Relaxed structures: TiSi

Films of TiSi with (100) faces were cut to different thicknesses. Each has the bulk's composition, and bare surfaces. The in-plane lattice was held at the bulk's, and all atoms relaxed.

TiSi (Cmmm), relaxed in PBE (VASP):
{"group": "Cmmm", "cell": {"a": 3.641, "b": 4.22, "c": 3.802}, "sites": [["Si", "2d", 0, 0, 0.5], ["Ti", "2b", 0, 0.5, 0]]}

TiSi (Cmmm), relaxed in WC (SIESTA):
{"group": "Cmmm", "cell": {"a": 3.613, "b": 4.161, "c": 3.803}, "sites": [["Si", "2d", 0, 0, 0.5], ["Ti", "2b", 0, 0.5, 0]]}

The (100) surface of TiSi (Cmmm), 5.5 Å film, relaxed in PBE (VASP):
6
Lattice="3.802 0 0 0 4.2195 0 0 0 16.6417" pbc="T T F"
Ti 0 1.896 6.503
Si 1.901 4.005 6.477
Si 1.901 1.896 8.321
Ti 0 4.005 8.321
Ti 0 1.896 10.138
Si 1.901 4.005 10.165

The (100) surface of TiSi (Cmmm), 5.5 Å film, relaxed in WC (SIESTA):
6
Lattice="3.8031 0 0 0 4.1613 0 0 0 16.6417" pbc="T T F"
Ti 0 1.869 6.503
Si 1.902 3.95 6.465
Si 1.902 1.869 8.321
Ti 0 3.95 8.321
Ti 0 1.869 10.139
Si 1.902 3.95 10.177

The (100) surface of TiSi (Cmmm), 7.3 Å film, relaxed in PBE (VASP):
8
Lattice="3.802 0 0 0 4.2195 0 0 0 18.4625" pbc="T T F"
Ti 0 1.896 6.479
Si 1.901 4.005 6.489
Si 1.901 1.896 8.246
Ti 0 4.005 8.378
Ti 0 1.896 10.084
Si 1.901 4.005 10.217
Si 1.901 1.896 11.974
Ti 0 4.005 11.983

The (100) surface of TiSi (Cmmm), 7.3 Å film, relaxed in WC (SIESTA):
8
Lattice="3.8031 0 0 0 4.1613 0 0 0 18.4625" pbc="T T F"
Ti 0 1.869 6.5
Si 1.902 3.95 6.496
Si 1.902 1.869 8.257
Ti 0 3.95 8.383
Ti 0 1.869 10.08
Si 1.902 3.95 10.205
Si 1.902 1.869 11.967
Ti 0 3.95 11.963

The (100) surface of TiSi (Cmmm), 9.1 Å film, relaxed in PBE (VASP):
10
Lattice="3.802 0 0 0 4.2195 0 0 0 20.2833" pbc="T T F"
Ti 0 1.896 6.466
Si 1.901 4.005 6.462
Si 1.901 1.896 8.255
Ti 0 4.005 8.361
Ti 0 1.896 10.142
Si 1.901 4.005 10.142
Ti 0 4.005 11.922
Si 1.901 1.896 12.029
Ti 0 1.896 13.817
Si 1.901 4.005 13.822

The (100) surface of TiSi (Cmmm), 9.1 Å film, relaxed in WC (SIESTA):
10
Lattice="3.8031 0 0 0 4.1613 0 0 0 20.2833" pbc="T T F"
Ti 0 1.869 6.496
Si 1.902 3.95 6.487
Si 1.902 1.869 8.275
Ti 0 3.95 8.377
Ti 0 1.869 10.142
Si 1.902 3.95 10.142
Ti 0 3.95 11.907
Si 1.902 1.869 12.008
Ti 0 1.869 13.788
Si 1.902 3.95 13.797

The (100) surface of TiSi (Cmmm), 10.9 Å film, relaxed in PBE (VASP):
12
Lattice="3.802 0 0 0 4.2195 0 0 0 22.1042" pbc="T T F"
Ti 0 1.896 6.483
Si 1.901 4.005 6.48
Si 1.901 1.896 8.243
Ti 0 4.005 8.358
Ti 0 1.896 10.121
Si 1.901 4.005 10.152
Si 1.901 1.896 11.952
Ti 0 4.005 11.983
Ti 0 1.896 13.747
Si 1.901 4.005 13.861
Si 1.901 1.896 15.624
Ti 0 4.005 15.621

The (100) surface of TiSi (Cmmm), 10.9 Å film, relaxed in WC (SIESTA):
12
Lattice="3.8031 0 0 0 4.1613 0 0 0 22.1042" pbc="T T F"
Ti 0 1.869 6.514
Si 1.902 3.95 6.503
Si 1.902 1.869 8.271
Ti 0 3.95 8.381
Ti 0 1.869 10.135
Si 1.902 3.95 10.161
Si 1.902 1.869 11.943
Ti 0 3.95 11.969
Ti 0 1.869 13.723
Si 1.902 3.95 13.833
Si 1.902 1.869 15.601
Ti 0 3.95 15.59
